Relaxed structures: In2SSe2

In In2SSe2 at 3 GPa, every In atom was replaced by Al, Ga or Sb. Each began in the structure of In2SSe2, and the atoms and the lattice relaxed at 3 GPa within its symmetry.

In2SSe2 (P3m1), at 3 GPa, relaxed in PBE+D3(BJ) (VASP) (doubtful: the result may have an error that comes from the set-up or the analysis):
{"group": "P3m1", "cell": {"a": 3.863, "c": 8.876}, "sites": [["In", "1b", "1/3", "2/3", 0.7965], ["In", "1c", "2/3", "1/3", 0.2117], ["S", "1b", "1/3", "2/3", 0.3462], ["Se", "1a", 0, 0, 0.0042], ["Se", "1c", "2/3", "1/3", 0.6413]]}
